Relaxed structures: In3NAsSb

Films of In3NAsSb with (010) faces were cut to different thicknesses. Each has the bulk's composition, and bare surfaces. Indices refer to the conventional cell of the ordered crystal (Cm). The in-plane lattice was held at the bulk's, and all atoms relaxed.

In3NAsSb (Cm), relaxed in r2SCAN:
{"group": "Cm", "cell": {"a": 13.85, "b": 4.123, "c": 5.837, "beta": 114.74}, "sites": [["As", "2a", 0.0046, 0, 0.0112], ["In", "2a", 0.0304, 0.5, 0.763], ["In", "2a", 0.1587, 0, 0.4748], ["In", "2a", 0.3107, 0.5, 0.0017], ["N", "2a", 0.1639, 0.5, 0.6605], ["Sb", "2a", 0.3316, 0, 0.3389]]}

In3NAsSb (Cm), relaxed in PBEsol:
{"group": "Cm", "cell": {"a": 13.803, "b": 4.071, "c": 5.857, "beta": 114.94}, "sites": [["As", "2a", 0.0047, 0, 0.0122], ["In", "2a", 0.0308, 0.5, 0.7627], ["In", "2a", 0.1584, 0, 0.4757], ["In", "2a", 0.3107, 0.5, 0.9992], ["N", "2a", 0.1638, 0.5, 0.6597], ["Sb", "2a", 0.3316, 0, 0.3405]]}

The (010) surface of In3NAsSb (Cm), 4.1 Å film, relaxed in r2SCAN:
12
Lattice="12.5787 -0.0023 0 -0.018 5.8359 0 0 0 15.0383" pbc="T T F"
Sb 10.665 2.683 5.718
As 6.074 2.704 6.059
In 8.313 1.547 6.801
In 0.23 1.729 7.31
N 2.106 2.645 7.259
In 4.018 1.817 7.468
In 10.299 4.733 7.57
In 6.51 4.646 7.728
N 8.386 5.562 7.779
In 2.015 4.466 8.238
As 12.355 5.621 8.98
Sb 4.367 5.602 9.321

The (010) surface of In3NAsSb (Cm), 4.1 Å film, relaxed in PBEsol:
12
Lattice="12.5164 -0.0003 0 -0.017 5.8572 0 0 0 15.0383" pbc="T T F"
Sb 10.606 2.686 5.748
As 6.052 2.709 6.063
In 8.272 1.559 6.846
N 2.095 2.659 7.233
In 0.227 1.737 7.331
In 4.001 1.828 7.475
In 10.251 4.757 7.563
In 6.476 4.665 7.707
N 8.345 5.587 7.805
In 2.006 4.488 8.192
As 12.301 5.637 8.976
Sb 4.339 5.615 9.29

The (010) surface of In3NAsSb (Cm), 6.1 Å film, relaxed in r2SCAN:
18
Lattice="12.5787 -0.0023 0 -0.018 5.8359 0 0 0 17.0765" pbc="T T F"
Sb 10.382 2.933 5.98
As 6.391 2.903 6.155
In 3.987 2.006 6.735
N 2.076 2.815 6.724
In 0.263 1.804 6.751
In 8.304 1.23 6.901
In 1.996 4.024 8.538
In 6.636 4.184 8.538
In 10.194 4.325 8.538
N 8.355 5.611 8.538
Sb 4.239 5.676 8.538
As 12.518 5.676 8.538
In 8.304 1.23 10.175
In 0.263 1.804 10.325
In 3.987 2.006 10.341
N 2.076 2.815 10.353
As 6.391 2.903 10.921
Sb 10.382 2.933 11.096

The (010) surface of In3NAsSb (Cm), 6.1 Å film, relaxed in PBEsol:
18
Lattice="12.5164 -0.0003 0 -0.017 5.8572 0 0 0 17.0765" pbc="T T F"
Sb 10.325 2.95 6
As 6.364 2.915 6.163
N 2.065 2.838 6.713
In 0.258 1.816 6.782
In 3.97 2.014 6.767
In 8.263 1.243 6.925
In 1.987 4.031 8.538
In 6.615 4.184 8.538
In 10.139 4.335 8.538
N 8.314 5.626 8.538
Sb 4.226 5.685 8.538
As 12.456 5.691 8.538
In 8.263 1.243 10.151
In 0.258 1.816 10.295
In 3.97 2.014 10.309
N 2.065 2.838 10.363
As 6.364 2.915 10.913
Sb 10.325 2.95 11.076

The (010) surface of In3NAsSb (Cm), 8.2 Å film, relaxed in r2SCAN:
24
Lattice="12.5787 -0.0023 0 -0.018 5.8359 0 0 0 19.1148" pbc="T T F"
Sb 10.431 2.92 5.862
As 6.341 2.942 6.097
In 3.999 2.016 6.847
In 0.254 1.82 6.857
N 2.08 2.803 6.891
In 8.298 1.403 6.983
In 10.207 4.504 8.262
In 6.615 4.334 8.37
N 8.351 5.693 8.48
As 0.01 5.685 8.572
Sb 4.169 5.703 8.596
In 2.003 3.935 8.688
In 8.301 1.016 10.427
As 6.309 2.766 10.543
Sb 10.468 2.784 10.519
N 2.07 2.776 10.635
In 0.335 1.417 10.745
In 3.927 1.587 10.853
In 2 4.322 12.132
N 8.36 5.72 12.224
In 6.534 4.736 12.258
In 10.28 4.933 12.268
As 0.06 0.026 13.017
Sb 4.151 0.003 13.253

The (010) surface of In3NAsSb (Cm), 8.2 Å film, relaxed in PBEsol:
24
Lattice="12.5164 -0.0003 0 -0.017 5.8572 0 0 0 19.1148" pbc="T T F"
Sb 10.374 2.937 5.905
As 6.314 2.953 6.12
In 0.247 1.828 6.899
In 3.984 2.02 6.884
N 2.069 2.821 6.885
In 8.258 1.427 7.037
In 10.152 4.522 8.283
In 6.591 4.347 8.381
N 8.31 5.713 8.499
As 0.01 5.697 8.583
Sb 4.152 5.715 8.601
In 1.993 3.946 8.683
In 8.26 1.017 10.432
As 6.277 2.768 10.532
Sb 10.419 2.786 10.514
N 2.06 2.784 10.616
In 0.341 1.418 10.734
In 3.902 1.594 10.832
In 1.991 4.356 12.077
In 6.496 4.757 12.216
In 10.234 4.949 12.231
N 8.319 5.749 12.23
As 0.065 0.025 12.994
Sb 4.124 0.009 13.21
